Relaxed structures: PtSSe

In PtSSe, one S atom in 8 was replaced by P, Cl or Br. All runs used one cell of 24 atoms, in which the atoms and the lattice relaxed.

PtSSe (P-3m1), relaxed in r2SCAN+rVV10 (VASP) (doubtful: it relaxed to a cell whose proportions differ from the given one's by over 8%):
{"group": "P-3m1", "cell": {"a": 3.638, "c": 10.53}, "sites": [["Pt", "2c", 0, 0, 0.2677], ["S", "2d", "1/3", "2/3", 0.3817], ["Se", "2d", "1/3", "2/3", 0.8591]]}

P substituting for S in PtSSe (P-3m1), 1 in 8, relaxed in PBE+D3(BJ) (VASP):
{"group": "P3m1", "cell": {"a": 7.341, "c": 9.442}, "sites": [["P", "1a", 0, 0, 0.6098], ["Pt", "1c", "2/3", "1/3", 0.2688], ["Pt", "1c", "2/3", "1/3", 0.7331], ["Pt", "3d", 0.1665, 0.333, 0.2644], ["Pt", "3d", 0.167, 0.334, 0.7329], ["S", "1b", "1/3", "2/3", 0.3888], ["S", "3d", 0.0018, 0.5009, 0.6101], ["S", "3d", 0.3272, 0.1636, 0.3918], ["Se", "1a", 0, 0, 0.1252], ["Se", "1b", "1/3", "2/3", 0.8878], ["Se", "3d", 0.331, 0.1655, 0.8696], ["Se", "3d", 0.5007, 0.0015, 0.1267]]}

Cl substituting for S in PtSSe (P-3m1), 1 in 8, relaxed in PBE+D3(BJ) (VASP):
{"group": "P3m1", "cell": {"a": 7.362, "c": 9.624}, "sites": [["Cl", "1a", 0, 0, 0.605], ["Pt", "1c", "2/3", "1/3", 0.2565], ["Pt", "1c", "2/3", "1/3", 0.7394], ["Pt", "3d", 0.1667, 0.3334, 0.2609], ["Pt", "3d", 0.1716, 0.3431, 0.7433], ["S", "1b", "1/3", "2/3", 0.3838], ["S", "3d", 0.0023, 0.5012, 0.6178], ["S", "3d", 0.3375, 0.1688, 0.3814], ["Se", "1a", 0, 0, 0.1251], ["Se", "1b", "1/3", "2/3", 0.882], ["Se", "3d", 0.0032, 0.5016, 0.1233], ["Se", "3d", 0.3334, 0.1667, 0.8762]]}

Br substituting for S in PtSSe (P-3m1), 1 in 8, relaxed in PBE+D3(BJ) (VASP):
{"group": "P3m1", "cell": {"a": 7.378, "c": 9.689}, "sites": [["Br", "1a", 0, 0, 0.5966], ["Pt", "1c", "2/3", "1/3", 0.2548], ["Pt", "1c", "2/3", "1/3", 0.7419], ["Pt", "3d", 0.1668, 0.3336, 0.2588], ["Pt", "3d", 0.1719, 0.3438, 0.7462], ["S", "1b", "1/3", "2/3", 0.381], ["S", "3d", 0.0028, 0.5014, 0.6216], ["S", "3d", 0.3376, 0.1688, 0.3783], ["Se", "1a", 0, 0, 0.1243], ["Se", "1b", "1/3", "2/3", 0.8863], ["Se", "3d", 0.0031, 0.5015, 0.1227], ["Se", "3d", 0.3336, 0.1668, 0.8774]]}

Br substituting for S in PtSSe (P-3m1), 1 in 8, relaxed in r2SCAN+rVV10 (VASP) (doubtful: it relaxed to a cell whose proportions differ from the given one's by over 8%):
{"group": "P3m1", "cell": {"a": 7.302, "c": 10.649}, "sites": [["Br", "1a", 0, 0, 0.6031], ["Pt", "1c", "2/3", "1/3", 0.2557], ["Pt", "1c", "2/3", "1/3", 0.7405], ["Pt", "3d", 0.1668, 0.3336, 0.2602], ["Pt", "3d", 0.1728, 0.3456, 0.7448], ["S", "1b", "1/3", "2/3", 0.3732], ["S", "3d", 0.0028, 0.5014, 0.6291], ["S", "3d", 0.3376, 0.1688, 0.3713], ["Se", "1a", 0, 0, 0.1362], ["Se", "1b", "1/3", "2/3", 0.8745], ["Se", "3d", 0.0037, 0.5019, 0.134], ["Se", "3d", 0.3341, 0.167, 0.8662]]}
